Relaxed structures: ZnP2

In ZnP2, every Zn atom was replaced by Cd or Hg. Each began in the structure of ZnP2, and the atoms and the lattice relaxed within its symmetry.

CdP2 (P43212), relaxed in PBEsol (VASP):
{"group": "P4_32_12", "cell": {"a": 5.274, "c": 19.721}, "sites": [["Cd", "8b", 0.1252, 0.6528, 0.0483], ["P", "8b", 0.0206, 0.9779, 0.8758], ["P", "8b", 0.1915, 0.2855, 0.8147]]}

CdP2 (P43212), held on the lattice of ZnP2, relaxed in PBEsol (VASP):
{"group": "P4_32_12", "cell": {"a": 5.027, "c": 18.369}, "sites": [["Cd", "8b", 0.0802, 0.6469, 0.0461], ["P", "8b", 0.0164, 0.9308, 0.8786], ["P", "8b", 0.1811, 0.2359, 0.8127]]}
